Crystal record: InAl3GaP3As2 (Cm)

This crystal was built from InAl4P3As2 (Imm2; itself made from AlP by substitution) by replacing 25% of the Al by Ga in an ordered pattern.

How was it computed?
Structure relaxed by HSE06 in the program VASP. Relaxed separately: r2SCAN (VASP) and the machine-learned potential PET-MAD-S 1.6.

Computing times, on virtual CPUs of a shared Intel Xeon server
Method | k-points | One run
HSE06 (VASP) | 3×3×3 | 3.8 min on 12 CPUs
r2SCAN (VASP) | 6×6×6 | 2.7 min on 4 CPUs
PET-MAD-S 1.6 | n/a | under 1 s on 1 CPU
One run is the wall time to compute the 10-atom cell from scratch, at fixed geometry with those k-points, plus any analysis of its bands, orbitals and charges, which differs between methods. Semilocal runs correct the energies, forces and stresses of HSE06 (VASP) for a coarse k-mesh, and a single run's time leaves them out.

The formation energy's elemental references include orthorhombic P. The HSE06 k-mesh is coarse, which can put its gap about 0.1 eV off.

What does the calculation predict?
Method | Band gap (eV) | Formation energy (eV/atom) | Volume per atom (Å³) | Bulk modulus (GPa)
HSE06 | 2.21 | −0.565 | 22.35 | n/a
r2SCAN | 1.83 | −0.576 | 22.35 | n/a
PET-MAD-S 1.6 | n/a | −0.568 | 22.39 | 71

In HSE06 the gap is indirect; the valence edge is mainly P p and As p. PBEsol in the program VASP disagrees on the formation energy, giving −0.407 eV/atom.

What is known of its stability?
At 0 K, PET-MAD-S 1.6 finds no imaginary vibration in a supercell of 80 atoms. Its HSE06 energy of mixing from InAl4P3As2 and InGa4P3As2 in the Imm2 structure is +4 meV/atom.

Where are the atoms?
{"space_group": "Cm (No. 8)", "abc_angstrom": [20.682, 3.981, 5.644], "angles": [90, 105.83, 90], "sites": [["Ga", "2a", 0.6003, 0, 0.5937], ["Al", "2a", 0.1993, 0, 0.2106], ["Al", "2a", 0.8006, 0, 0.8112], ["Al", "2a", 0.3998, 0, 0.3923], ["P", "2a", 0.1035, 0, 0.3618], ["P", "2a", 0.8963, 0, 0.1554], ["P", "2a", 0.4998, 0, 0.7176], ["As", "2a", 0.6988, 0, 0.9564], ["As", "2a", 0.3015, 0, 0.5584], ["In", "2a", 0, 0, 0.9926]]}